Relaxed structures: Ti2V2GaS8

In Ti2V2GaS8, one Ti atom in 4 was replaced by Zr, Sn or Hf. All runs used one cell of 26 atoms, in which the atoms and the lattice relaxed.

Ti2V2GaS8 (Imm2), spin-polarized, relaxed in PBEsol:
{"group": "Imm2", "cell": {"a": 6.755, "b": 6.911, "c": 9.699}, "sites": [["Ga", "2a", 0, 0, 0.9934], ["S", "4c", 0.2394, 0.5, 0.6421], ["S", "4c", 0.24, 0.5, 0.1277], ["S", "4d", 0, 0.2617, 0.374], ["S", "4d", 0, 0.2808, 0.8702], ["Ti", "4d", 0, 0.224, 0.6128], ["V", "4c", 0.2002, 0, 0.3946]]}

Zr substituting for Ti in Ti2V2GaS8 (Imm2), 1 in 4, spin-polarized, relaxed in PBEsol:
26
Lattice="-6.7808 0 0 0 -6.9765 -0.0239 0 0.0336 9.7669" pbc="T T T"
Ti -3.39 -5.045 1.084
Ti -3.39 -1.941 1.085
S -5.138 -3.487 1.246
S -1.642 -3.487 1.246
S -4.998 -0.012 1.38
S -1.782 -0.012 1.38
S -3.39 -5.447 3.586
S 0 -5.187 3.573
S 0 -1.829 3.628
S -3.39 -1.528 3.579
V -5.421 -0.015 3.822
V -1.359 -0.015 3.822
Ga -3.39 -3.482 4.753
Ti 0 -1.532 5.937
Zr 0 -5.291 6.066
S -4.985 -0.023 6.09
S -1.796 -0.023 6.09
S -5.09 -3.354 6.278
S -1.691 -3.354 6.278
S -3.39 -5.265 8.533
S 0 -1.935 8.474
S 0 -4.972 8.629
S -3.39 -1.641 8.552
V -4.74 -3.458 8.746
V -2.041 -3.458 8.746
Ga 0 -0.026 9.731

Zr substituting for Ti in Ti2V2GaS8 (Imm2), 1 in 4, spin-polarized, relaxed in HSE06 (doubtful):
26
Lattice="-7.0143 0 0 0 -7.0929 -0.0164 0 0.0227 10.057" pbc="T T T"
Ti -3.507 -5.152 1.118
Ti -3.507 -1.938 1.122
S -5.18 -3.548 1.309
S -1.834 -3.548 1.309
S -5.177 -0.011 1.378
S -1.838 -0.011 1.378
S -3.507 -5.489 3.7
S 0 -5.289 3.735
S -3.507 -1.605 3.683
S 0 -1.832 3.864
V -5.474 -0.017 3.87
V -1.54 -0.017 3.87
Ga -3.507 -3.533 4.926
Ti 0 -1.584 6.137
Zr 0 -5.389 6.16
S -5.288 -0.061 6.316
S -1.726 -0.061 6.316
S -5.273 -3.46 6.426
S -1.742 -3.46 6.426
S 0 -1.92 8.744
S 0 -5.109 8.832
S -3.507 -5.33 8.901
V -5.039 -3.51 8.943
V -1.975 -3.51 8.943
S -3.507 -1.693 8.911
Ga 0 0.001 10.029

Sn substituting for Ti in Ti2V2GaS8 (Imm2), 1 in 4, spin-polarized, relaxed in PBEsol:
26
Lattice="-6.7863 0 0 0 -7.0467 -0.1015 0 0.1424 9.8341" pbc="T T T"
Ti -3.393 -5.056 1.02
Ti -3.393 -1.957 1.044
S -5.138 -3.5 1.228
S -1.648 -3.5 1.228
S -4.981 0.005 1.347
S -1.805 0.005 1.347
S -3.393 -5.474 3.533
S 0 -5.336 3.574
S 0 -1.843 3.638
S -3.393 -1.605 3.564
V -5.335 -0.066 3.782
V -1.451 -0.066 3.782
Ga -3.393 -3.543 4.804
Ti 0 -1.495 5.95
Sn 0 -5.202 6.14
S -5.017 0.022 6.074
S -1.769 0.022 6.074
S -5.081 -3.278 6.341
S -1.705 -3.278 6.341
S -3.393 -5.146 8.541
S 0 -1.799 8.514
S -3.393 -1.522 8.59
S 0 -4.838 8.685
V -4.743 -3.338 8.792
V -2.043 -3.338 8.792
Ga 0 0.116 9.787

Hf substituting for Ti in Ti2V2GaS8 (Imm2), 1 in 4, spin-polarized, relaxed in PBEsol:
26
Lattice="-6.7768 0 0 0 -6.9714 -0.0216 0 0.0304 9.7589" pbc="T T T"
Ti -3.388 -5.041 1.082
Ti -3.388 -1.942 1.082
S -5.137 -3.486 1.247
S -1.64 -3.486 1.247
S -4.997 -0.011 1.379
S -1.78 -0.011 1.379
S -3.388 -5.45 3.583
S 0 -5.178 3.597
S 0 -1.832 3.622
S -3.388 -1.529 3.581
V -5.419 -0.018 3.82
V -1.358 -0.018 3.82
Ga -3.388 -3.487 4.744
Ti 0 -1.526 5.928
Hf 0 -5.275 6.078
S -4.994 -0.007 6.094
S -1.783 -0.007 6.094
S -5.094 -3.368 6.266
S -1.683 -3.368 6.266
S -3.388 -5.263 8.525
S 0 -1.938 8.463
S -3.388 -1.642 8.54
S 0 -4.98 8.61
V -4.737 -3.457 8.741
V -2.04 -3.457 8.741
Ga 0 -0.037 9.723

Hf substituting for Ti in Ti2V2GaS8 (Imm2), 1 in 4, spin-polarized, relaxed in HSE06 (doubtful):
26
Lattice="-6.9242 0 0 0 -7.0812 -0.0249 0 0.0349 9.9788" pbc="T T T"
Ti -3.462 -5.14 1.143
Ti -3.462 -1.934 1.155
S -5.136 -3.54 1.307
S -1.788 -3.54 1.307
S -5.131 -0.014 1.423
S -1.793 -0.014 1.423
S -3.462 -5.531 3.669
S 0 -5.276 3.715
S -3.462 -1.552 3.682
S 0 -1.888 3.752
V -5.572 -0.026 3.888
V -1.353 -0.026 3.888
Ga -3.462 -3.546 4.821
Ti 0 -1.529 6.006
Hf 0 -5.342 6.197
S -5.164 -0.009 6.201
S -1.76 -0.009 6.201
S -5.214 -3.427 6.337
S -1.71 -3.427 6.337
S 0 -1.895 8.623
S -3.462 -5.322 8.84
S 0 -5.125 8.764
V -4.976 -3.49 8.854
V -1.948 -3.49 8.854
S -3.462 -1.664 8.855
Ga 0 -0.043 9.963
